Relaxed structures: CaCoNi2Ga4

In CaCoNi2Ga4, every Ni atom was replaced by Pd or Pt. Each began in the structure of CaCoNi2Ga4, and the atoms and the lattice relaxed within its symmetry.

CaCoNi2Ga4 (R-3m), relaxed in PBEsol (VASP):
{"group": "R-3m", "cell": {"a": 3.993, "c": 26.66}, "sites": [["Ca", "3a", 0, 0, 0], ["Co", "3b", 0, 0, 0.5], ["Ga", "6c", 0, 0, 0.1337], ["Ga", "6c", 0, 0, 0.407], ["Ni", "6c", 0, 0, 0.2271]]}

CaCoPd2Ga4 (R-3m), held on the lattice of CaCoNi2Ga4, relaxed in PBEsol (VASP):
{"group": "R-3m", "cell": {"a": 3.993, "c": 26.659}, "sites": [["Ca", "3a", 0, 0, 0], ["Co", "3b", 0, 0, 0.5], ["Ga", "6c", 0, 0, 0.1366], ["Ga", "6c", 0, 0, 0.4014], ["Pd", "6c", 0, 0, 0.2349]]}
